Crystal record: CsAuSe2S (C2/c)

The starting structure is a calculated one, made by putting other elements into a structure from the Materials Project or the Crystallography Open Database and relaxing it with the learned potential PET-OMat.

Method
HSE06: hybrid DFT (our DFT code), gave the structure
r2SCAN: meta-GGA DFT (our DFT code), relaxed for itself
r2SCAN+D3(BJ)+SOC: meta-GGA DFT (our DFT code), at the HSE06 geometry

Computing times, on virtual CPUs of a shared AMD EPYC server
Method | k-points | One run
HSE06 (our DFT code) | 5×5×3 | 72 s on 4 CPUs
r2SCAN (our DFT code) | 5×5×3 | 89 s on 1 CPU
MS0 (VASP) | 5×5×3 | not given
r2SCAN+D3(BJ)+SOC (our DFT code) | 5×5×3 | 1.7 min on 2 CPUs
sX-LDA (VASP) | 3×3×2 | not given
One run is the wall time to compute the 10-atom cell from scratch, at fixed geometry with those k-points, plus any analysis of its bands, orbitals and charges, which differs between methods.

The formation energy's elemental references include the S8 molecule.

Structure
data_CsAuSe2S
_symmetry_space_group_name_H-M 'C2/c'
_symmetry_Int_Tables_number 15
_cell_length_a 6.558
_cell_length_b 14.062
_cell_length_c 7.879
_cell_angle_alpha 90
_cell_angle_beta 109.49
_cell_angle_gamma 90
loop_
_atom_site_label
_atom_site_fract_x
_atom_site_fract_y
_atom_site_fract_z
S1 0 0.1785 0.75
Se1 0.2389 0.4154 0.0746
Cs1 0 0.1533 0.25
Au1 0 0.4244 0.25

Stability
At 0 K, PBEsol in our DFT code finds no imaginary vibration at the zone centre, though the machine-learned potential PET-OMat-S finds almost no stiffness against one strain.

Properties
Property | HSE06 | r2SCAN | r2SCAN+D3(BJ)+SOC
Band gap (eV) | 2.52 | 1.70 | 1.83
Formation energy (eV/atom) | −0.529 | −0.571 | n/a
Volume per atom (Å³) | 34.25 | 32.06 | n/a
Harmonic-mean electron mass (m_e) | n/a | 0.497 | n/a
Harmonic-mean hole mass (m_e) | n/a | 0.86 | n/a

In HSE06 the gap is indirect. PBEsol in our DFT code disagrees on the harmonic-mean electron mass, giving 0.357 m_e.